Relaxed structures: InGa2P3

A uniaxial stress strained InGa2P3 along [0001]. Positive strain is tensile. Indices refer to the conventional cell of the ordered crystal (P3m1). On the cubic axes of the simpler crystal in which Ga and In aren't told apart, [0001] is of the type <111>. The atoms and the rest of the lattice relaxed, so that the only stress is the imposed one.

InGa2P3 (P3m1), -1% uniaxial strain along [0001], relaxed in PBEsol (ABINIT):
{"group": "P3m1", "cell": {"a": 3.957, "c": 9.618}, "sites": [["Ga", "1b", "1/3", "2/3", 0.0074], ["Ga", "1c", "2/3", "1/3", 0.327], ["In", "1a", 0, 0, 0.6654], ["P", "1a", 0, 0, 0.4028], ["P", "1b", "1/3", "2/3", 0.7647], ["P", "1c", "2/3", "1/3", 0.0828]]}

InGa2P3 (P3m1), -2% uniaxial strain along [0001], relaxed in PBEsol (ABINIT):
{"group": "P3m1", "cell": {"a": 3.966, "c": 9.521}, "sites": [["Ga", "1b", "1/3", "2/3", 0.0081], ["Ga", "1c", "2/3", "1/3", 0.3277], ["In", "1a", 0, 0, 0.666], ["P", "1a", 0, 0, 0.4021], ["P", "1b", "1/3", "2/3", 0.764], ["P", "1c", "2/3", "1/3", 0.0822]]}

InGa2P3 (P3m1), -3% uniaxial strain along [0001], relaxed in PBEsol (ABINIT):
{"group": "P3m1", "cell": {"a": 3.976, "c": 9.424}, "sites": [["Ga", "1b", "1/3", "2/3", 0.0089], ["Ga", "1c", "2/3", "1/3", 0.3285], ["In", "1a", 0, 0, 0.6667], ["P", "1a", 0, 0, 0.4013], ["P", "1b", "1/3", "2/3", 0.7632], ["P", "1c", "2/3", "1/3", 0.0815]]}

InGa2P3 (P3m1), -3% uniaxial strain along [0001], other dimensions held, relaxed in PBEsol (ABINIT):
{"group": "P3m1", "cell": {"a": 3.948, "c": 9.424}, "sites": [["Ga", "1b", "1/3", "2/3", 0.0088], ["Ga", "1c", "2/3", "1/3", 0.3282], ["In", "1a", 0, 0, 0.6661], ["P", "1a", 0, 0, 0.4014], ["P", "1b", "1/3", "2/3", 0.7638], ["P", "1c", "2/3", "1/3", 0.0818]]}
